Relaxed structures: Pb3CdSe4

Superlattices of Pb3CdSe4 and Pb3CdS4 were built with (0001) interfaces. Each has n planes of Se and then n of S, and n was varied. Indices refer to the conventional cell of the ordered crystal (R-3m). Each stands free: its atoms and lattice relaxed, so the two kinds of layer share one in-plane lattice. The two pure crystals are given unstrained, in the same structure.

Pb3CdSe4 (R-3m), relaxed in PBE (CP2K):
{"group": "R-3m", "cell": {"a": 4.332, "c": 42.32}, "sites": [["Cd", "3a", 0, 0, 0], ["Pb", "3b", 0, 0, 0.5], ["Pb", "6c", 0, 0, 0.2532], ["Se", "6c", 0, 0, 0.1233], ["Se", "6c", 0, 0, 0.3693]]}

Pb3CdSe2S2 (R3m), 2 + 2 superlattice, relaxed in PBE (CP2K):
{"group": "R3m", "cell": {"a": 4.255, "c": 41.623}, "sites": [["Cd", "3a", 0, 0, 0.0032], ["Pb", "3a", 0, 0, 0.2536], ["Pb", "3a", 0, 0, 0.4973], ["Pb", "3a", 0, 0, 0.7469], ["S", "3a", 0, 0, 0.1215], ["S", "3a", 0, 0, 0.3703], ["Se", "3a", 0, 0, 0.6321], ["Se", "3a", 0, 0, 0.8751]]}

Pb3CdSe2S2 (R-3m), 4 + 4 superlattice, relaxed in PBE (CP2K):
{"group": "R-3m", "cell": {"a": 4.256, "c": 83.214}, "sites": [["Cd", "3a", 0, 0, 0], ["Cd", "3b", 0, 0, 0.5], ["Pb", "6c", 0, 0, 0.1282], ["Pb", "6c", 0, 0, 0.247], ["Pb", "6c", 0, 0, 0.3749], ["S", "6c", 0, 0, 0.1838], ["S", "6c", 0, 0, 0.4406], ["Se", "6c", 0, 0, 0.0639], ["Se", "6c", 0, 0, 0.3147]]}

Pb3CdS4 (R-3m), relaxed in PBE (CP2K):
{"group": "R-3m", "cell": {"a": 4.181, "c": 40.888}, "sites": [["Cd", "3a", 0, 0, 0], ["Pb", "3b", 0, 0, 0.5], ["Pb", "6c", 0, 0, 0.2535], ["S", "6c", 0, 0, 0.1232], ["S", "6c", 0, 0, 0.3689]]}
